Tetragonal MgLa4Cu from first principles

This crystal was modelled from MgLa4Zn (P4/mmm) by replacing Zn by Cu.

How was it computed?
r2SCAN: meta-GGA DFT, gave the structure
PBEsol: plane-wave DFT, relaxed for itself

Computing times, on virtual CPUs of a shared AMD EPYC server
Method | k-points | One run
r2SCAN | 9×9×3 | 32 s on 1 CPU
PBEsol | 9×9×3 | 18 s on 1 CPU
r2SCAN+D4 | 9×9×3 | 27 s on 1 CPU
HSE06 | 7×7×3 | 28 s on 4 CPUs
One run is the wall time to compute the 6-atom cell from scratch, at fixed geometry with those k-points, plus any analysis of its bands, orbitals and charges, which differs between methods.

The plasma energy is the unscreened one, from the bands' slopes on the Fermi surface, which was sampled on a fine grid of its own, and not on the k-mesh. It is not the plasmon's energy, which is shifted by transitions between bands. Among metals that have been measured, Drude fits to optical data mostly come within 10% of such values for simple and noble metals. They are up to about 40% lower for transition metals and their compounds, and lower still for strongly correlated ones. The mean over directions is a root mean square. The product ρλ of resistivity and mean free path follows from the Fermi surface alone, which was sampled on a fine grid of its own, and not on the k-mesh. It assumes one mean free path λ for all electrons, and gives neither ρ nor λ by itself. The smaller it is, the less resistivity a thin film's or wire's surfaces add. As a guide to real films it is rough: among metals that have been measured, fits to resistivity against thickness match it for some, and are larger for most, at times tenfold. The mean over directions is a harmonic one, and can be far from the value in any one direction: here the values in the basal plane and along c differ by a factor of up to 1.6.

Where are the atoms?
The crystal is tetragonal (P4/mmm). Its primitive cell in JSON:
{"lattice_angstrom": [[3.7976, 0.0, 0.0], [0.0, 3.7976, 0.0], [0.0, 0.0, 12.7027]], "species": ["Mg", "Cu", "La", "La", "La", "La"], "fractional": [[0.0, 0.0, 0.0], [0.5, 0.5, 0.5], [0.0, 0.0, 0.3674], [0.0, 0.0, 0.6326], [0.5, 0.5, 0.168], [0.5, 0.5, 0.832]]}

What does the calculation predict?
Property | Method and value
Formation energy (eV/atom) | r2SCAN gives −0.052, PBEsol gives −0.038
Volume per atom (Å³) | r2SCAN gives 30.53, PBEsol gives 28.27
Drude plasma energy (mean over directions), in eV | r2SCAN gives 3.57, PBEsol gives 4.01
Resistivity times mean free path, ρλ (mean over directions), in 10⁻¹⁶ Ω m² | r2SCAN gives 14.4, PBEsol gives 12.7

It has no band gap in r2SCAN, and the states at the Fermi level are mainly La d. It has none in HSE06 either.

What is known of its stability?
At 0 K, PBEsol finds an imaginary vibration in a supercell of 192 atoms, which may only come from too few k-points.